Relaxed structures: CdIn2O4

In CdIn2O4, one In atom in 8 was replaced by Li, As or Se. All runs used one cell of 28 atoms, in which the atoms and the lattice relaxed.

CdIn2O4 (I41/amd), relaxed in r2SCAN+rVV10:
{"group": "I4_1/amd", "origin": 2, "cell": {"a": 6.486, "c": 9.171}, "sites": [["Cd", "4b", 0, 0.25, 0.375], ["In", "8c", 0, 0, 0], ["O", "16h", 0, 0.026, 0.763]]}

CdIn2O4 (I41/amd), relaxed in HSE06:
{"group": "I4_1/amd", "origin": 2, "cell": {"a": 6.498, "c": 9.191}, "sites": [["Cd", "4b", 0, 0.25, 0.375], ["In", "8c", 0, 0, 0], ["O", "16h", 0, 0.0265, 0.7633]]}

Li substituting for In in CdIn2O4 (I41/amd), 1 in 8, spin-polarized, relaxed in r2SCAN:
{"group": "P2/m", "cell": {"a": 6.439, "b": 6.507, "c": 9.144, "beta": 91.6}, "sites": [["Cd", "2m", 0.2488, 0, 0.6249], ["Cd", "2n", 0.262, 0.5, 0.8788], ["In", "1d", 0.5, 0, 0], ["In", "1f", 0, 0.5, 0.5], ["In", "1h", 0.5, 0.5, 0.5], ["In", "4o", 0.2387, 0.2478, 0.2446], ["Li", "1a", 0, 0, 0], ["O", "2m", 0.0204, 0, 0.2386], ["O", "2m", 0.4683, 0, 0.2393], ["O", "2n", 0.0179, 0.5, 0.2619], ["O", "2n", 0.4656, 0.5, 0.262], ["O", "4o", 0.2496, 0.2759, 0.4852], ["O", "4o", 0.2543, 0.2243, 0.0105]]}

Li substituting for In in CdIn2O4 (I41/amd), 1 in 8, spin-polarized, relaxed in PBEsol:
{"group": "P2/m", "cell": {"a": 6.43, "b": 6.496, "c": 9.126, "beta": 91.63}, "sites": [["Cd", "2m", 0.2475, 0, 0.6251], ["Cd", "2n", 0.2636, 0.5, 0.8797], ["In", "1d", 0.5, 0, 0], ["In", "1f", 0, 0.5, 0.5], ["In", "1h", 0.5, 0.5, 0.5], ["In", "4o", 0.2381, 0.2475, 0.2442], ["Li", "1a", 0, 0, 0], ["O", "2m", 0.0194, 0, 0.2382], ["O", "2m", 0.4698, 0, 0.2396], ["O", "2n", 0.0162, 0.5, 0.2615], ["O", "2n", 0.466, 0.5, 0.2618], ["O", "4o", 0.2495, 0.275, 0.4856], ["O", "4o", 0.2533, 0.2244, 0.01]]}

Li substituting for In in CdIn2O4 (I41/amd), 1 in 8, spin-polarized, relaxed in r2SCAN+rVV10:
{"group": "P2/m", "cell": {"a": 6.411, "b": 6.49, "c": 9.107, "beta": 91.73}, "sites": [["Cd", "2m", 0.2485, 0, 0.6248], ["Cd", "2n", 0.2636, 0.5, 0.8793], ["In", "1d", 0.5, 0, 0], ["In", "1f", 0, 0.5, 0.5], ["In", "1h", 0.5, 0.5, 0.5], ["In", "4o", 0.2376, 0.2478, 0.2441], ["Li", "1a", 0, 0, 0], ["O", "2m", 0.0186, 0, 0.2371], ["O", "2m", 0.4679, 0, 0.2396], ["O", "2n", 0.0168, 0.5, 0.2616], ["O", "2n", 0.465, 0.5, 0.2617], ["O", "4o", 0.2494, 0.2753, 0.4851], ["O", "4o", 0.2531, 0.2236, 0.0097]]}

As substituting for In in CdIn2O4 (I41/amd), 1 in 8, relaxed in r2SCAN:
{"group": "P2/m", "cell": {"a": 6.497, "b": 6.512, "c": 9.189, "beta": 90.2}, "sites": [["As", "1a", 0, 0, 0], ["Cd", "2m", 0.25, 0, 0.6256], ["Cd", "2n", 0.25, 0.5, 0.8757], ["In", "1d", 0.5, 0, 0], ["In", "1f", 0, 0.5, 0.5], ["In", "1h", 0.5, 0.5, 0.5], ["In", "4o", 0.2492, 0.2501, 0.2499], ["O", "2m", 0.0247, 0, 0.2336], ["O", "2m", 0.4725, 0, 0.2364], ["O", "2n", 0.026, 0.5, 0.2629], ["O", "2n", 0.4731, 0.5, 0.2623], ["O", "4o", 0.2467, 0.2211, 0.0125], ["O", "4o", 0.2498, 0.276, 0.4868]]}

As substituting for In in CdIn2O4 (I41/amd), 1 in 8, relaxed in PBEsol:
{"group": "P2/m", "cell": {"a": 6.486, "b": 6.507, "c": 9.175, "beta": 90.27}, "sites": [["As", "1a", 0, 0, 0], ["Cd", "2m", 0.2498, 0, 0.6257], ["Cd", "2n", 0.2504, 0.5, 0.8761], ["In", "1d", 0.5, 0, 0], ["In", "1f", 0, 0.5, 0.5], ["In", "1h", 0.5, 0.5, 0.5], ["In", "4o", 0.2489, 0.2501, 0.2499], ["O", "2m", 0.0229, 0, 0.2323], ["O", "2m", 0.4728, 0, 0.2366], ["O", "2n", 0.0251, 0.5, 0.2624], ["O", "2n", 0.4735, 0.5, 0.2616], ["O", "4o", 0.2447, 0.2206, 0.0117], ["O", "4o", 0.2497, 0.2751, 0.4871]]}

As substituting for In in CdIn2O4 (I41/amd), 1 in 8, relaxed in r2SCAN+rVV10:
{"group": "P2/m", "cell": {"a": 6.476, "b": 6.492, "c": 9.16, "beta": 90.22}, "sites": [["As", "1a", 0, 0, 0], ["Cd", "2m", 0.2499, 0, 0.6256], ["Cd", "2n", 0.2502, 0.5, 0.8758], ["In", "1d", 0.5, 0, 0], ["In", "1f", 0, 0.5, 0.5], ["In", "1h", 0.5, 0.5, 0.5], ["In", "4o", 0.2492, 0.2501, 0.2499], ["O", "2m", 0.0243, 0, 0.2336], ["O", "2m", 0.4727, 0, 0.2366], ["O", "2n", 0.0257, 0.5, 0.2628], ["O", "2n", 0.4733, 0.5, 0.2622], ["O", "4o", 0.2465, 0.2213, 0.0123], ["O", "4o", 0.2498, 0.2757, 0.487]]}

As substituting for In in CdIn2O4 (I41/amd), 1 in 8, relaxed in HSE06:
{"group": "P2/m", "cell": {"a": 6.487, "b": 6.503, "c": 9.18, "beta": 90.2}, "sites": [["As", "1a", 0, 0, 0], ["Cd", "2m", 0.2498, 0, 0.6256], ["Cd", "2n", 0.2503, 0.5, 0.8759], ["In", "1d", 0.5, 0, 0], ["In", "1f", 0, 0.5, 0.5], ["In", "1h", 0.5, 0.5, 0.5], ["In", "4o", 0.2492, 0.2501, 0.2499], ["O", "2m", 0.0249, 0, 0.2333], ["O", "2m", 0.4723, 0, 0.2363], ["O", "2n", 0.0261, 0.5, 0.2631], ["O", "2n", 0.4728, 0.5, 0.2626], ["O", "4o", 0.2465, 0.2207, 0.0127], ["O", "4o", 0.2498, 0.2762, 0.4866]]}

Se substituting for In in CdIn2O4 (I41/amd), 1 in 8, relaxed in r2SCAN (doubtful):
28
Lattice="-4.6386 0 4.6386 -4.6208 -0.0042 -4.6208 -0.0043 -9.2691 -0.0043" pbc="T T T"
O -5.45 -8.091 -3.609
Se -3.641 -7.952 -3.632
O -3.647 -1.177 -3.638
O -3.502 -6.169 -3.494
In -5.752 -1.23 -3.452
Cd -6.913 -6.874 -2.265
Cd -2.328 -2.326 -2.319
In -1.287 -8.16 -1.278
O -1.336 -5.936 -1.327
O -5.92 -1.286 -1.272
O -3.371 -7.927 -1.116
In -3.471 -5.817 -1.077
In -5.783 -3.491 -1.135
In -8.099 -1.23 -1.104
O -5.64 -5.678 -0.993
O -3.593 -3.642 -1.031
O -1.034 -0.996 -1.025
O -8.256 -8.091 -0.803
Cd -0.104 -4.583 -0.096
Cd -4.633 -0.036 0.014
O -3.553 -5.651 1.094
O -5.679 -3.642 1.055
In -5.725 -5.817 1.177
In -3.484 -3.457 1.163
O -5.763 -7.927 1.276
O -1.301 -3.398 1.295
O -3.311 -1.246 1.336
O -3.352 -3.398 3.346

Se substituting for In in CdIn2O4 (I41/amd), 1 in 8, relaxed in PBEsol:
28
Lattice="-4.6202 0 4.6202 -4.6021 0.0022 -4.6021 0.0021 -9.2334 0.0021" pbc="T T T"
O -5.448 -8.085 -3.568
Se -3.561 -7.973 -3.553
O -3.608 -1.092 -3.599
O -3.453 -6.119 -3.444
In -5.734 -1.196 -3.437
Cd -6.882 -6.868 -2.253
Cd -2.316 -2.307 -2.307
O -1.313 -5.916 -1.304
O -5.891 -1.264 -1.262
In -1.24 -8.112 -1.231
O -3.37 -7.92 -1.198
In -3.46 -5.786 -1.096
In -5.758 -3.463 -1.129
In -8.066 -1.196 -1.105
O -5.625 -5.649 -0.996
O -3.57 -3.613 -1.03
O -1.034 -0.996 -1.025
O -8.197 -8.085 -0.819
Cd -0.074 -4.59 -0.066
Cd -4.616 -0.017 0.013
O -3.548 -5.659 1.081
O -5.658 -3.613 1.059
In -5.725 -5.786 1.169
In -3.465 -3.452 1.164
O -5.826 -7.92 1.259
O -1.281 -3.373 1.283
O -3.312 -1.23 1.317
O -3.346 -3.373 3.347

Se substituting for In in CdIn2O4 (I41/amd), 1 in 8, relaxed in r2SCAN+rVV10:
28
Lattice="-4.6197 0 4.6197 -4.6004 -0.0015 -4.6004 -0.0016 -9.2336 -0.0016" pbc="T T T"
O -5.426 -8.067 -3.582
Se -3.604 -7.938 -3.596
O -3.624 -1.152 -3.615
O -3.475 -6.141 -3.466
In -5.728 -1.214 -3.436
Cd -6.887 -6.858 -2.259
Cd -2.315 -2.311 -2.306
In -1.269 -8.123 -1.26
O -1.323 -5.914 -1.314
O -5.893 -1.277 -1.265
O -3.359 -7.901 -1.124
In -3.457 -5.79 -1.081
In -5.76 -3.475 -1.131
In -8.064 -1.214 -1.1
O -5.622 -5.655 -0.994
O -3.576 -3.622 -1.03
O -1.03 -0.992 -1.021
O -8.211 -8.067 -0.798
Cd -0.091 -4.575 -0.082
Cd -4.615 -0.034 0.014
O -3.541 -5.632 1.087
O -5.658 -3.622 1.053
In -5.709 -5.79 1.171
In -3.47 -3.443 1.159
O -5.752 -7.901 1.269
O -1.292 -3.381 1.286
O -3.301 -1.236 1.328
O -3.342 -3.381 3.336

Se substituting for In in CdIn2O4 (I41/amd), 1 in 8, relaxed in HSE06:
28
Lattice="-4.6397 0 4.6397 -4.6299 -0.0076 -4.6299 -0.0077 -9.2735 -0.0077" pbc="T T T"
Se -3.684 -7.926 -3.675
O -3.665 -1.209 -3.656
O -5.453 -8.075 -3.629
O -3.534 -6.186 -3.525
In -5.756 -1.254 -3.459
Cd -6.918 -6.84 -2.27
Cd -2.338 -2.334 -2.329
In -1.314 -8.178 -1.305
O -1.351 -5.939 -1.342
O -5.926 -1.295 -1.278
O -3.375 -7.925 -1.099
In -3.472 -5.826 -1.064
In -5.786 -3.498 -1.138
In -8.107 -1.254 -1.107
O -5.639 -5.682 -0.99
O -3.599 -3.653 -1.032
O -1.033 -0.995 -1.024
O -8.277 -8.075 -0.805
Cd -0.126 -4.577 -0.118
Cd -4.632 -0.039 0.017
O -5.68 -3.653 1.05
O -3.551 -5.645 1.097
In -5.713 -5.826 1.177
In -3.488 -3.455 1.161
O -5.747 -7.925 1.274
O -1.305 -3.409 1.299
O -3.304 -1.254 1.344
O -3.349 -3.409 3.343
